Relaxed structures: W2MoB2

In W2MoB2, every Mo atom was replaced by Ti, Nb or Ta. Each began in the structure of W2MoB2, and the atoms and the lattice relaxed within its symmetry.

W2MoB2 (P4/mbm), relaxed in PBEsol (our DFT code):
{"group": "P4/mbm", "cell": {"a": 5.996, "c": 3.139}, "sites": [["B", "4h", 0.1158, 0.3842, 0.5], ["Mo", "2b", 0, 0, 0.5], ["W", "4g", 0.1706, 0.6706, 0]]}

W2MoB2 (P4/mbm), relaxed in LDA (VASP):
{"group": "P4/mbm", "cell": {"a": 5.975, "c": 3.128}, "sites": [["B", "4h", 0.1152, 0.3848, 0.5], ["Mo", "2b", 0, 0, 0.5], ["W", "4g", 0.171, 0.671, 0]]}

W2MoB2 (P4/mbm), relaxed in LAK (VASP):
{"group": "P4/mbm", "cell": {"a": 6.053, "c": 3.173}, "sites": [["B", "4h", 0.1138, 0.3862, 0.5], ["Mo", "2b", 0, 0, 0.5], ["W", "4g", 0.17, 0.67, 0]]}

W2MoB2 (P4/mbm), relaxed in MS1 (VASP):
{"group": "P4/mbm", "cell": {"a": 6.012, "c": 3.143}, "sites": [["B", "4h", 0.116, 0.384, 0.5], ["Mo", "2b", 0, 0, 0.5], ["W", "4g", 0.1701, 0.6701, 0]]}

W2MoB2 (P4/mbm), relaxed in HSE06 (our DFT code):
{"group": "P4/mbm", "cell": {"a": 5.991, "c": 3.15}, "sites": [["B", "4h", 0.1149, 0.3851, 0.5], ["Mo", "2b", 0, 0, 0.5], ["W", "4g", 0.171, 0.671, 0]]}

W2TiB2 (P4/mbm), relaxed in PBEsol (our DFT code):
{"group": "P4/mbm", "cell": {"a": 5.95, "c": 3.139}, "sites": [["B", "4h", 0.1124, 0.3876, 0.5], ["Ti", "2b", 0, 0, 0.5], ["W", "4g", 0.176, 0.676, 0]]}

W2TiB2 (P4/mbm), relaxed in LAK (VASP):
{"group": "P4/mbm", "cell": {"a": 6.004, "c": 3.177}, "sites": [["B", "4h", 0.1114, 0.3886, 0.5], ["Ti", "2b", 0, 0, 0.5], ["W", "4g", 0.1759, 0.6759, 0]]}

W2TiB2 (P4/mbm), relaxed in MS1 (VASP):
{"group": "P4/mbm", "cell": {"a": 5.972, "c": 3.145}, "sites": [["B", "4h", 0.1118, 0.3882, 0.5], ["Ti", "2b", 0, 0, 0.5], ["W", "4g", 0.1763, 0.6763, 0]]}

W2TiB2 (P4/mbm), relaxed in HSE06 (our DFT code):
{"group": "P4/mbm", "cell": {"a": 5.956, "c": 3.148}, "sites": [["B", "4h", 0.112, 0.388, 0.5], ["Ti", "2b", 0, 0, 0.5], ["W", "4g", 0.1762, 0.6762, 0]]}

W2NbB2 (P4/mbm), relaxed in PBEsol (our DFT code):
{"group": "P4/mbm", "cell": {"a": 6.077, "c": 3.165}, "sites": [["B", "4h", 0.1126, 0.3874, 0.5], ["Nb", "2b", 0, 0, 0.5], ["W", "4g", 0.1724, 0.6724, 0]]}

W2NbB2 (P4/mbm), relaxed in LAK (VASP):
{"group": "P4/mbm", "cell": {"a": 6.152, "c": 3.207}, "sites": [["B", "4h", 0.1107, 0.3893, 0.5], ["Nb", "2b", 0, 0, 0.5], ["W", "4g", 0.171, 0.671, 0]]}

W2NbB2 (P4/mbm), relaxed in MS1 (VASP):
{"group": "P4/mbm", "cell": {"a": 6.092, "c": 3.169}, "sites": [["B", "4h", 0.1127, 0.3873, 0.5], ["Nb", "2b", 0, 0, 0.5], ["W", "4g", 0.1724, 0.6724, 0]]}

W2NbB2 (P4/mbm), relaxed in HSE06 (our DFT code):
{"group": "P4/mbm", "cell": {"a": 6.081, "c": 3.174}, "sites": [["B", "4h", 0.1124, 0.3876, 0.5], ["Nb", "2b", 0, 0, 0.5], ["W", "4g", 0.1727, 0.6727, 0]]}

W2TaB2 (P4/mbm), relaxed in PBEsol (our DFT code):
{"group": "P4/mbm", "cell": {"a": 6.077, "c": 3.166}, "sites": [["B", "4h", 0.1138, 0.3862, 0.5], ["Ta", "2b", 0, 0, 0.5], ["W", "4g", 0.1717, 0.6717, 0]]}

W2TaB2 (P4/mbm), relaxed in LDA (VASP):
{"group": "P4/mbm", "cell": {"a": 6.052, "c": 3.155}, "sites": [["B", "4h", 0.113, 0.387, 0.5], ["Ta", "2b", 0, 0, 0.5], ["W", "4g", 0.1722, 0.6722, 0]]}

W2TaB2 (P4/mbm), relaxed in LAK (VASP):
{"group": "P4/mbm", "cell": {"a": 6.135, "c": 3.201}, "sites": [["B", "4h", 0.1128, 0.3872, 0.5], ["Ta", "2b", 0, 0, 0.5], ["W", "4g", 0.1712, 0.6712, 0]]}

W2TaB2 (P4/mbm), relaxed in MS1 (VASP):
{"group": "P4/mbm", "cell": {"a": 6.082, "c": 3.167}, "sites": [["B", "4h", 0.1142, 0.3858, 0.5], ["Ta", "2b", 0, 0, 0.5], ["W", "4g", 0.1719, 0.6719, 0]]}

W2TaB2 (P4/mbm), relaxed in HSE06 (our DFT code):
{"group": "P4/mbm", "cell": {"a": 6.084, "c": 3.176}, "sites": [["B", "4h", 0.1134, 0.3866, 0.5], ["Ta", "2b", 0, 0, 0.5], ["W", "4g", 0.1722, 0.6722, 0]]}
